Relaxed structures: Mg6BiSbN

Biaxial strain was applied to Mg6BiSbN in the (001) plane. Positive strain is tensile. The atoms and the rest of the lattice relaxed, so that the only stress is the imposed one.

Mg6BiSbN (F-43m), relaxed in SG4 (VASP):
{"group": "F-43m", "cell": {"a": 8.921}, "sites": [["Bi", "4d", 0.25, 0.25, 0.75], ["Mg", "24f", 0, 0, 0.2432], ["N", "4a", 0, 0, 0], ["Sb", "4c", 0.25, 0.25, 0.25]]}

Mg6BiSbN (F-43m), +1% biaxial strain in the (001) plane, relaxed in r2SCAN (VASP):
{"group": "I-4m2", "cell": {"a": 6.382, "c": 8.782}, "sites": [["Bi", "2d", 0, 0.5, 0.75], ["Mg", "4e", 0, 0, 0.2464], ["Mg", "8g", 0.2406, 0.2406, 0], ["N", "2a", 0, 0, 0], ["Sb", "2c", 0, 0.5, 0.25]]}

Mg6BiSbN (F-43m), +1% biaxial strain in the (001) plane, relaxed in PBEsol (VASP):
{"group": "I-4m2", "cell": {"a": 6.378, "c": 8.791}, "sites": [["Bi", "2d", 0, 0.5, 0.75], ["Mg", "4e", 0, 0, 0.2466], ["Mg", "8g", 0.2413, 0.2413, 0], ["N", "2a", 0, 0, 0], ["Sb", "2c", 0, 0.5, 0.25]]}

Mg6BiSbN (F-43m), +1% biaxial strain in the (001) plane, relaxed in SG4 (VASP):
{"group": "I-4m2", "cell": {"a": 6.371, "c": 8.783}, "sites": [["Bi", "2d", 0, 0.5, 0.75], ["Mg", "4e", 0, 0, 0.2464], ["Mg", "8g", 0.2413, 0.2413, 0], ["N", "2a", 0, 0, 0], ["Sb", "2c", 0, 0.5, 0.25]]}

Mg6BiSbN (F-43m), +2% biaxial strain in the (001) plane, relaxed in r2SCAN (VASP):
{"group": "I-4m2", "cell": {"a": 6.445, "c": 8.657}, "sites": [["Bi", "2c", 0, 0.5, 0.25], ["Mg", "4e", 0, 0, 0.2499], ["Mg", "8g", 0.2386, 0.2386, 0], ["N", "2a", 0, 0, 0], ["Sb", "2d", 0, 0.5, 0.75]]}

Mg6BiSbN (F-43m), +2% biaxial strain in the (001) plane, relaxed in PBEsol (VASP):
{"group": "I-4m2", "cell": {"a": 6.442, "c": 8.663}, "sites": [["Bi", "2d", 0, 0.5, 0.75], ["Mg", "4e", 0, 0, 0.25], ["Mg", "8g", 0.2392, 0.2392, 0], ["N", "2a", 0, 0, 0], ["Sb", "2c", 0, 0.5, 0.25]]}

Mg6BiSbN (F-43m), +2% biaxial strain in the (001) plane, relaxed in SG4 (VASP):
{"group": "I-4m2", "cell": {"a": 6.434, "c": 8.653}, "sites": [["Bi", "2d", 0, 0.5, 0.75], ["Mg", "4e", 0, 0, 0.2499], ["Mg", "8g", 0.2393, 0.2393, 0], ["N", "2a", 0, 0, 0], ["Sb", "2c", 0, 0.5, 0.25]]}

Mg6BiSbN (F-43m), +3% biaxial strain in the (001) plane, relaxed in r2SCAN (VASP):
{"group": "I-4m2", "cell": {"a": 6.508, "c": 8.556}, "sites": [["Bi", "2c", 0, 0.5, 0.25], ["Mg", "4e", 0, 0, 0.2528], ["Mg", "8g", 0.2366, 0.2366, 0], ["N", "2a", 0, 0, 0], ["Sb", "2d", 0, 0.5, 0.75]]}

Mg6BiSbN (F-43m), +3% biaxial strain in the (001) plane, relaxed in PBEsol (VASP):
{"group": "I-4m2", "cell": {"a": 6.505, "c": 8.553}, "sites": [["Bi", "2c", 0, 0.5, 0.25], ["Mg", "4e", 0, 0, 0.2532], ["Mg", "8g", 0.2371, 0.2371, 0], ["N", "2a", 0, 0, 0], ["Sb", "2d", 0, 0.5, 0.75]]}

Mg6BiSbN (F-43m), +3% biaxial strain in the (001) plane, relaxed in SG4 (VASP):
{"group": "I-4m2", "cell": {"a": 6.497, "c": 8.543}, "sites": [["Bi", "2c", 0, 0.5, 0.25], ["Mg", "4e", 0, 0, 0.2531], ["Mg", "8g", 0.2372, 0.2372, 0], ["N", "2a", 0, 0, 0], ["Sb", "2d", 0, 0.5, 0.75]]}

Mg6BiSbN (F-43m), +3% biaxial strain in the (001) plane, other dimensions held, relaxed in r2SCAN (VASP):
{"group": "I-4m2", "cell": {"a": 6.508, "c": 8.936}, "sites": [["Bi", "2c", 0, 0.5, 0.25], ["Mg", "4e", 0, 0, 0.2448], ["Mg", "8g", 0.2384, 0.2384, 0], ["N", "2a", 0, 0, 0], ["Sb", "2d", 0, 0.5, 0.75]]}

Mg6BiSbN (F-43m), +3% biaxial strain in the (001) plane, other dimensions held, relaxed in PBEsol (VASP):
{"group": "I-4m2", "cell": {"a": 6.505, "c": 8.931}, "sites": [["Bi", "2c", 0, 0.5, 0.25], ["Mg", "4e", 0, 0, 0.245], ["Mg", "8g", 0.239, 0.239, 0], ["N", "2a", 0, 0, 0], ["Sb", "2d", 0, 0.5, 0.75]]}

Mg6BiSbN (F-43m), +3% biaxial strain in the (001) plane, other dimensions held, relaxed in SG4 (VASP):
{"group": "I-4m2", "cell": {"a": 6.497, "c": 8.921}, "sites": [["Bi", "2c", 0, 0.5, 0.25], ["Mg", "4e", 0, 0, 0.245], ["Mg", "8g", 0.239, 0.239, 0], ["N", "2a", 0, 0, 0], ["Sb", "2d", 0, 0.5, 0.75]]}
